Relaxed structures: Zr4N4Cl3Br

In a sheet of Zr4N4Cl3Br, a fraction x of the Br atoms was replaced by I. Every composition used one cell of 24 atoms with 2 of these sites, and the atoms and the in-plane lattice relaxed.

A sheet of Zr4N4Cl3Br, relaxed in r2SCAN+D3(BJ)-ATM:
24
Lattice="6.3192 -5.2647 0 4.5472 5.458 0 0 0 18.6727" pbc="T T F"
Br 0 0 6.427
Br 5.433 0.097 6.427
Cl 3.16 -2.632 6.609
Cl 2.274 2.729 6.609
Zr 4.291 -1.275 8.531
Zr 1.143 1.371 8.531
Zr 6.576 1.468 8.531
Zr 3.405 4.086 8.531
N 5.876 -2.584 9.123
N 2.717 0.048 9.123
N 8.15 0.145 9.123
N 4.99 2.777 9.123
N 3.16 -2.632 9.738
N 0 0 9.717
N 5.433 0.097 9.717
N 2.274 2.729 9.738
Zr 4.743 -3.951 10.323
Zr 1.577 -1.314 10.323
Zr 7.01 -1.217 10.323
Zr 3.857 1.41 10.323
Cl 5.876 -2.584 12.248
Cl 2.717 0.048 12.248
Cl 8.15 0.145 12.248
Cl 4.99 2.777 12.248

A sheet of Zr8N8Cl6IBr, relaxed in r2SCAN:
24
Lattice="6.3328 -5.2761 0 4.5748 5.491 0 0 0 18.7893" pbc="T T F"
I 0 0 6.242
Br 5.454 0.107 6.497
Cl 3.166 -2.638 6.682
Cl 2.287 2.746 6.689
Zr 4.305 -1.271 8.602
Zr 1.157 1.389 8.602
Zr 6.603 1.486 8.602
Zr 3.418 4.102 8.602
N 5.894 -2.581 9.196
N 2.73 0.055 9.196
N 8.177 0.159 9.196
N 5.013 2.796 9.196
N 3.166 -2.638 9.8
N 0 0 9.758
N 5.454 0.107 9.784
N 2.287 2.746 9.812
Zr 4.754 -3.961 10.38
Zr 1.579 -1.315 10.38
Zr 7.032 -1.207 10.392
Zr 3.876 1.422 10.392
Cl 5.893 -2.59 12.31
Cl 2.721 0.052 12.31
Cl 8.186 0.163 12.31
Cl 5.015 2.805 12.31

A sheet of Zr8N8Cl6IBr, relaxed in PBEsol:
24
Lattice="6.3137 -5.2602 0 4.5332 5.4411 0 0 0 18.7893" pbc="T T F"
I 0 0 6.275
Br 5.423 0.09 6.521
Cl 3.157 -2.63 6.701
Cl 2.267 2.721 6.708
Zr 4.285 -1.276 8.609
Zr 1.147 1.377 8.611
Zr 6.562 1.457 8.609
Zr 3.386 4.064 8.611
N 5.87 -2.581 9.188
N 2.715 0.047 9.188
N 8.132 0.134 9.188
N 4.977 2.762 9.188
N 3.157 -2.63 9.807
N 0 0 9.765
N 5.423 0.09 9.79
N 2.267 2.721 9.82
Zr 4.74 -3.949 10.371
Zr 1.574 -1.311 10.371
Zr 6.996 -1.22 10.384
Zr 3.851 1.401 10.384
Cl 5.867 -2.591 12.288
Cl 2.706 0.043 12.288
Cl 8.141 0.138 12.288
Cl 4.98 2.772 12.288

A sheet of Zr8N8Cl6IBr, relaxed in r2SCAN+D3(BJ)-ATM:
24
Lattice="6.3157 -5.2618 0 4.5645 5.4787 0 0 0 18.7893" pbc="T T F"
I 0 0 6.244
Br 5.44 0.108 6.497
Cl 3.158 -2.631 6.681
Cl 2.282 2.739 6.688
Zr 4.294 -1.267 8.599
Zr 1.154 1.385 8.6
Zr 6.586 1.484 8.599
Zr 3.41 4.093 8.6
N 5.879 -2.573 9.195
N 2.723 0.056 9.195
N 8.157 0.161 9.195
N 5.001 2.79 9.195
N 3.158 -2.631 9.8
N 0 0 9.759
N 5.44 0.108 9.783
N 2.282 2.739 9.812
Zr 4.741 -3.95 10.382
Zr 1.574 -1.312 10.382
Zr 7.014 -1.203 10.394
Zr 3.867 1.419 10.394
Cl 5.877 -2.582 12.311
Cl 2.715 0.052 12.311
Cl 8.166 0.164 12.311
Cl 5.003 2.799 12.311

A sheet of Zr4N4Cl3I, relaxed in r2SCAN:
24
Lattice="6.3295 -5.2734 0 4.592 5.5117 0 0 0 18.8048" pbc="T T F"
I 0 0 6.264
I 5.461 0.119 6.264
Cl 3.165 -2.637 6.713
Cl 2.296 2.756 6.713
Zr 4.3 -1.274 8.623
Zr 1.161 1.393 8.623
Zr 6.621 1.512 8.623
Zr 3.431 4.119 8.623
N 5.895 -2.577 9.219
N 2.73 0.06 9.219
N 8.191 0.179 9.219
N 5.026 2.815 9.219
N 3.165 -2.637 9.825
N 0 0 9.776
N 5.461 0.119 9.776
N 2.296 2.756 9.825
Zr 4.754 -3.961 10.402
Zr 1.576 -1.313 10.402
Zr 7.036 -1.194 10.402
Zr 3.885 1.432 10.402
Cl 5.895 -2.577 12.325
Cl 2.73 0.06 12.325
Cl 8.191 0.179 12.325
Cl 5.026 2.815 12.325

A sheet of Zr4N4Cl3I, relaxed in PBEsol:
24
Lattice="6.3101 -5.2571 0 4.5498 5.4611 0 0 0 18.8048" pbc="T T F"
I 0 0 6.297
I 5.43 0.102 6.297
Cl 3.155 -2.629 6.73
Cl 2.275 2.731 6.73
Zr 4.279 -1.279 8.63
Zr 1.15 1.381 8.63
Zr 6.58 1.483 8.63
Zr 3.399 4.08 8.63
N 5.87 -2.578 9.211
N 2.715 0.051 9.211
N 8.145 0.153 9.211
N 4.99 2.782 9.211
N 3.155 -2.629 9.833
N 0 0 9.782
N 5.43 0.102 9.782
N 2.275 2.731 9.833
Zr 4.74 -3.949 10.393
Zr 1.57 -1.308 10.393
Zr 7 -1.206 10.393
Zr 3.859 1.41 10.393
Cl 5.87 -2.578 12.302
Cl 2.715 0.051 12.302
Cl 8.145 0.153 12.302
Cl 4.99 2.782 12.302

A sheet of Zr4N4Cl3I, relaxed in r2SCAN+D3(BJ)-ATM:
24
Lattice="6.3123 -5.259 0 4.5814 5.499 0 0 0 18.8048" pbc="T T F"
I 0 0 6.266
I 5.447 0.12 6.266
Cl 3.156 -2.63 6.712
Cl 2.291 2.75 6.712
Zr 4.289 -1.27 8.62
Zr 1.158 1.39 8.62
Zr 6.605 1.51 8.62
Zr 3.424 4.109 8.62
N 5.88 -2.57 9.218
N 2.723 0.06 9.218
N 8.17 0.18 9.218
N 5.014 2.809 9.218
N 3.156 -2.63 9.825
N 0 0 9.776
N 5.447 0.12 9.776
N 2.291 2.75 9.825
Zr 4.741 -3.95 10.404
Zr 1.571 -1.309 10.404
Zr 7.018 -1.189 10.404
Zr 3.875 1.429 10.404
Cl 5.88 -2.57 12.325
Cl 2.723 0.06 12.325
Cl 8.17 0.18 12.325
Cl 5.014 2.809 12.325
